Relaxed structures: Ge3Si

In Ge3Si, one Ge atom in 36 (site 4 of 12) was replaced by As, In or Pb. All runs used one cell of 48 atoms, in which the atoms and the lattice relaxed.

Ge3Si (R3m), relaxed in r2SCAN:
{"group": "R3m", "cell": {"a": 3.966, "c": 77.704}, "sites": [["Ge", "3a", 0, 0, 0.0315], ["Ge", "3a", 0, 0, 0.1242], ["Ge", "3a", 0, 0, 0.1559], ["Ge", "3a", 0, 0, 0.3756], ["Ge", "3a", 0, 0, 0.4999], ["Ge", "3a", 0, 0, 0.5315], ["Ge", "3a", 0, 0, 0.6242], ["Ge", "3a", 0, 0, 0.6559], ["Ge", "3a", 0, 0, 0.7499], ["Ge", "3a", 0, 0, 0.8756], ["Ge", "3a", 0, 0, 0.9072], ["Ge", "3a", 0, 0, 0.9999], ["Si", "3a", 0, 0, 0.2506], ["Si", "3a", 0, 0, 0.2808], ["Si", "3a", 0, 0, 0.4064], ["Si", "3a", 0, 0, 0.7808]]}

Ge3Si (started in R3m), relaxed in PBEsol (doubtful: it relaxed to a cell whose proportions differ from the given one's by over 8%):
{"group": "Cm", "cell": {"a": 6.866, "b": 3.964, "c": 25.986, "beta": 95.06}, "sites": [["Ge", "2a", 0.0001, 0.5, 0.5002], ["Ge", "2a", 0.0001, 0, 0.0002], ["Ge", "2a", 0.0927, 0, 0.2783], ["Ge", "2a", 0.1243, 0.5, 0.8731], ["Ge", "2a", 0.1244, 0, 0.3732], ["Ge", "2a", 0.2501, 0, 0.7504], ["Ge", "2a", 0.3442, 0, 0.0325], ["Ge", "2a", 0.3442, 0.5, 0.5325], ["Ge", "2a", 0.3758, 0, 0.1274], ["Ge", "2a", 0.3758, 0.5, 0.6275], ["Ge", "2a", 0.4685, 0, 0.4055], ["Ge", "2a", 0.4685, 0.5, 0.9056], ["Si", "2a", 0.0935, 0.5, 0.7806], ["Si", "2a", 0.2192, 0, 0.6575], ["Si", "2a", 0.2192, 0.5, 0.1575], ["Si", "2a", 0.2494, 0.5, 0.2481]]}

As substituting for Ge (site 4 of 12) in Ge3Si (R3m), 1 in 36, relaxed in r2SCAN:
48
Lattice="-0.0043 -6.8815 -0.0012 -5.9574 -3.4444 0.0012 1.9924 -1.1503 -25.8822" pbc="T T T"
Ge -1.984 -8.033 -25.874
Ge 1.986 -8.031 -25.874
Ge 0.003 -4.591 -25.874
Ge -3.968 -9.182 -25.041
Ge -1.981 -5.74 -25.042
Ge 0.006 -2.298 -25.041
Ge -3.97 -9.179 -22.577
Ge -1.98 -5.74 -22.577
Ge 0.002 -2.298 -22.577
Si -3.966 -6.881 -21.807
Si 0.009 -6.889 -21.807
Si -1.985 -3.45 -21.807
Si -3.969 -6.924 -19.468
Si -0.033 -6.865 -19.468
Si -1.95 -3.427 -19.468
Ge -1.985 -8.033 -18.67
As -3.967 -4.593 -18.697
Ge 0.003 -4.59 -18.67
Ge -1.984 -8.033 -16.223
Ge -3.967 -4.594 -16.178
Ge 0.003 -4.591 -16.223
Ge -3.967 -9.17 -15.392
Ge -1.97 -5.747 -15.392
Ge -0.004 -2.305 -15.392
Ge -3.975 -9.182 -12.938
Ge -1.991 -5.735 -12.939
Ge 0.002 -2.293 -12.938
Ge -3.972 -6.885 -12.106
Ge -0.003 -6.882 -12.108
Ge -1.985 -3.443 -12.106
Ge -3.97 -6.886 -9.646
Ge 0 -6.884 -9.648
Ge -1.983 -3.444 -9.646
Si -1.985 -8.033 -8.869
Si -3.968 -4.593 -8.868
Si 0.002 -4.591 -8.869
Ge -1.99 -8.03 -6.463
Ge -3.973 -4.59 -6.461
Ge -0.003 -4.587 -6.463
Si -3.975 -9.179 -5.678
Si -1.987 -5.737 -5.679
Si 0 -2.294 -5.678
Ge -3.974 -9.179 -3.28
Ge -1.987 -5.737 -3.28
Ge 0 -2.295 -3.28
Ge -3.971 -6.886 -2.442
Ge -0.002 -6.883 -2.444
Ge -1.984 -3.444 -2.442

As substituting for Ge (site 4 of 12) in Ge3Si (R3m), 1 in 36, relaxed in PBEsol (doubtful: it relaxed to a cell whose proportions differ from the given one's by over 8%):
48
Lattice="-0.0048 -6.8869 -0.0012 -5.9618 -3.4476 0.0012 1.9937 -1.151 -25.8183" pbc="T T T"
Ge -1.986 -8.039 -25.811
Ge 1.986 -8.037 -25.807
Ge 0.002 -4.594 -25.811
Ge -3.972 -9.187 -24.979
Ge -1.982 -5.746 -24.979
Ge 0.004 -2.301 -24.979
Ge -3.974 -9.184 -22.516
Ge -1.98 -5.746 -22.517
Ge 0 -2.301 -22.516
Si -3.969 -6.885 -21.755
Si 0.011 -6.896 -21.756
Si -1.989 -3.455 -21.755
Si -3.972 -6.923 -19.418
Si -0.028 -6.873 -19.42
Si -1.957 -3.433 -19.418
As -3.971 -4.597 -18.65
Ge -1.987 -8.039 -18.624
Ge 0.002 -4.594 -18.624
Ge -1.985 -8.04 -16.178
Ge 0.004 -4.595 -16.178
Ge -3.969 -4.598 -16.138
Ge -3.97 -9.177 -15.351
Ge -1.97 -5.752 -15.351
Ge -0.004 -2.308 -15.351
Ge -3.979 -9.191 -12.898
Ge -1.995 -5.738 -12.899
Ge 0.004 -2.293 -12.898
Ge -3.976 -6.893 -12.075
Ge -0.005 -6.887 -12.076
Ge -1.985 -3.445 -12.075
Ge -3.974 -6.893 -9.616
Ge -0.002 -6.889 -9.617
Ge -1.984 -3.447 -9.616
Si -1.987 -8.039 -8.851
Si -3.971 -4.597 -8.853
Si 0.002 -4.594 -8.851
Ge -1.992 -8.036 -6.448
Ge -3.976 -4.594 -6.449
Ge -0.003 -4.591 -6.448
Si -3.979 -9.187 -5.674
Si -1.989 -5.741 -5.674
Si 0 -2.296 -5.674
Ge -3.978 -9.187 -3.277
Ge -1.989 -5.741 -3.277
Ge 0 -2.296 -3.277
Ge -3.975 -6.892 -2.442
Ge -0.002 -6.888 -2.441
Ge -1.986 -3.447 -2.442

In substituting for Ge (site 4 of 12) in Ge3Si (R3m), 1 in 36, relaxed in r2SCAN:
48
Lattice="-0.0006 -6.8991 -0.0009 -5.9745 -3.45 0.0009 1.9973 -1.1532 -25.9585" pbc="T T T"
Ge -3.976 -9.213 -25.14
Ge -1.993 -5.749 -25.139
Ge 0.016 -2.299 -25.14
Ge -3.977 -9.216 -22.679
Ge -1.997 -5.747 -22.677
Ge 0.018 -2.297 -22.679
Si -3.976 -6.93 -21.897
Si -0.015 -6.89 -21.897
Si -1.962 -3.44 -21.897
Si -3.979 -7.017 -19.55
Si -0.097 -6.844 -19.55
Si -1.888 -3.394 -19.55
Ge -1.987 -8.052 -18.755
In -3.977 -4.603 -18.755
Ge 0.005 -4.603 -18.755
Ge -1.99 -8.05 -16.268
Ge 0.002 -4.6 -16.268
Ge -3.982 -4.6 -16.164
Ge -3.981 -9.195 -15.4
Ge -1.985 -5.753 -15.402
Ge -0.002 -2.304 -15.4
Ge -3.982 -9.184 -12.942
Ge -1.977 -5.758 -12.943
Ge -0.013 -2.309 -12.942
Ge -3.981 -6.89 -12.115
Ge 0.01 -6.905 -12.117
Ge -1.999 -3.456 -12.115
Ge -3.982 -6.896 -9.651
Ge 0.004 -6.902 -9.653
Ge -1.994 -3.452 -9.651
Si -1.99 -8.05 -8.886
Si -3.982 -4.6 -8.874
Si 0.001 -4.6 -8.886
Ge -1.99 -8.049 -6.474
Ge -3.983 -4.6 -6.466
Ge 0.001 -4.601 -6.474
Si -3.981 -9.198 -5.695
Si -1.991 -5.75 -5.696
Si 0.001 -2.302 -5.695
Ge -3.98 -9.198 -3.294
Ge -1.993 -5.749 -3.294
Ge 0 -2.303 -3.294
Ge -3.982 -6.9 -2.457
Ge 0.002 -6.9 -2.475
Ge -1.991 -3.451 -2.457
Ge -3.982 -6.9 -0.001
Ge 0.001 -6.9 -0.026
Ge -1.991 -3.45 -0.001

In substituting for Ge (site 4 of 12) in Ge3Si (R3m), 1 in 36, relaxed in PBEsol (doubtful: it relaxed to a cell whose proportions differ from the given one's by over 8%):
48
Lattice="-0.0007 -6.8953 -0.001 -5.9711 -3.4482 0.001 1.9964 -1.1526 -25.9303" pbc="T T T"
Ge -1.984 -8.048 -25.927
Ge 0.006 -4.601 -25.927
Ge -3.974 -9.209 -25.107
Ge -1.993 -5.745 -25.106
Ge 0.017 -2.297 -25.107
Ge -3.975 -9.212 -22.647
Ge -1.997 -5.743 -22.645
Ge 0.018 -2.295 -22.647
Si -3.974 -6.926 -21.87
Si -0.016 -6.887 -21.87
Si -1.961 -3.439 -21.87
Si -3.977 -7.01 -19.526
Si -0.094 -6.841 -19.526
Si -1.889 -3.394 -19.526
Ge -1.986 -8.048 -18.739
In -3.975 -4.601 -18.745
Ge 0.005 -4.6 -18.739
Ge -1.989 -8.046 -16.257
Ge 0.002 -4.598 -16.257
Ge -3.98 -4.598 -16.159
Ge -3.978 -9.19 -15.388
Ge -1.984 -5.75 -15.389
Ge -0.002 -2.303 -15.388
Ge -3.98 -9.178 -12.931
Ge -1.975 -5.755 -12.932
Ge -0.013 -2.308 -12.931
Ge -3.979 -6.886 -12.102
Ge 0.011 -6.902 -12.104
Ge -1.998 -3.455 -12.102
Ge -3.98 -6.892 -9.639
Ge 0.005 -6.898 -9.641
Ge -1.993 -3.451 -9.639
Si -1.989 -8.046 -8.876
Si -3.98 -4.598 -8.863
Si 0.001 -4.598 -8.876
Ge -1.989 -8.045 -6.467
Ge -3.981 -4.597 -6.457
Ge 0.001 -4.599 -6.467
Si -3.978 -9.193 -5.691
Si -1.989 -5.747 -5.691
Si 0.001 -2.302 -5.691
Ge -3.978 -9.192 -3.291
Ge -1.992 -5.746 -3.291
Ge 0 -2.302 -3.291
Ge -3.98 -6.896 -2.453
Ge 0.001 -6.896 -2.474
Ge -1.99 -3.449 -2.453
Ge 0 -6.896 -0.026

Pb substituting for Ge (site 4 of 12) in Ge3Si (R3m), 1 in 36, relaxed in r2SCAN:
48
Lattice="-0.0001 -6.9017 -0.0001 -5.977 -3.451 0.0001 1.9928 -1.1505 -26.0201" pbc="T T T"
Ge -3.984 -9.214 -25.217
Ge -2.002 -5.746 -25.216
Ge 0.01 -2.295 -25.217
Ge -3.984 -9.215 -22.757
Ge -2.003 -5.745 -22.757
Ge 0.011 -2.295 -22.757
Si -3.984 -6.927 -21.978
Si -0.021 -6.889 -21.978
Si -1.97 -3.439 -21.978
Si -3.984 -7.064 -19.635
Si -0.14 -6.821 -19.635
Si -1.852 -3.37 -19.635
Ge -1.992 -8.052 -18.781
Pb -3.984 -4.601 -18.773
Ge 0 -4.601 -18.781
Ge -1.992 -8.052 -16.296
Ge 0 -4.601 -16.296
Ge -3.985 -4.601 -16.12
Ge -3.985 -9.178 -15.411
Ge -1.971 -5.764 -15.411
Ge -0.021 -2.313 -15.411
Ge -3.984 -9.184 -12.956
Ge -1.976 -5.761 -12.956
Ge -0.016 -2.31 -12.956
Ge -3.984 -6.891 -12.126
Ge 0.01 -6.907 -12.127
Ge -2.001 -3.456 -12.126
Ge -3.985 -6.897 -9.666
Ge 0.005 -6.904 -9.668
Ge -1.997 -3.454 -9.666
Si -1.992 -8.052 -8.896
Si -3.985 -4.601 -8.884
Si 0 -4.602 -8.896
Ge -1.991 -8.052 -6.489
Ge -3.985 -4.601 -6.481
Ge 0 -4.602 -6.489
Si -3.983 -9.2 -5.707
Si -1.993 -5.751 -5.707
Si -0.001 -2.303 -5.707
Ge -3.982 -9.2 -3.308
Ge -1.994 -5.75 -3.308
Ge -0.001 -2.304 -3.308
Ge -3.985 -6.901 -2.47
Ge 0 -6.902 -2.488
Ge -1.993 -3.451 -2.47
Ge -3.985 -6.901 -0.015
Ge 0 -6.902 -0.043
Ge -1.993 -3.451 -0.015

Pb substituting for Ge (site 4 of 12) in Ge3Si (R3m), 1 in 36, relaxed in PBEsol (doubtful: it relaxed to a cell whose proportions differ from the given one's by over 8%):
48
Lattice="-0.0002 -6.8978 -0.0001 -5.9736 -3.4491 0.0001 1.9917 -1.1499 -26.0025" pbc="T T T"
Ge -3.982 -9.21 -25.197
Ge -2.001 -5.742 -25.196
Ge 0.011 -2.294 -25.197
Ge -3.982 -9.21 -22.738
Ge -2.002 -5.742 -22.737
Ge 0.012 -2.293 -22.738
Si -3.982 -6.923 -21.963
Si -0.021 -6.886 -21.963
Si -1.97 -3.437 -21.963
Si -3.982 -7.061 -19.624
Si -0.14 -6.817 -19.624
Si -1.85 -3.368 -19.624
Ge -1.991 -8.048 -18.769
Pb -3.982 -4.599 -18.766
Ge 0 -4.599 -18.769
Ge -1.991 -8.048 -16.288
Ge 0 -4.599 -16.288
Ge -3.983 -4.599 -16.112
Ge -3.982 -9.171 -15.402
Ge -1.969 -5.761 -15.402
Ge -0.022 -2.312 -15.402
Ge -3.982 -9.178 -12.947
Ge -1.975 -5.758 -12.947
Ge -0.016 -2.309 -12.947
Ge -3.982 -6.886 -12.116
Ge 0.011 -6.904 -12.118
Ge -2.001 -3.455 -12.116
Ge -3.982 -6.892 -9.656
Ge 0.005 -6.901 -9.658
Ge -1.996 -3.452 -9.656
Si -1.99 -8.047 -8.89
Si -3.983 -4.598 -8.875
Si 0 -4.599 -8.89
Ge -1.99 -8.047 -6.484
Ge -3.983 -4.598 -6.474
Ge 0 -4.6 -6.484
Si -3.981 -9.195 -5.705
Si -1.992 -5.748 -5.705
Si -0.001 -2.302 -5.705
Ge -3.979 -9.194 -3.308
Ge -1.994 -5.747 -3.308
Ge -0.001 -2.304 -3.308
Ge -3.983 -6.897 -2.468
Ge 0 -6.898 -2.49
Ge -1.992 -3.449 -2.468
Ge -3.982 -6.898 -0.013
Ge 0 -6.898 -0.046
Ge -1.991 -3.449 -0.013
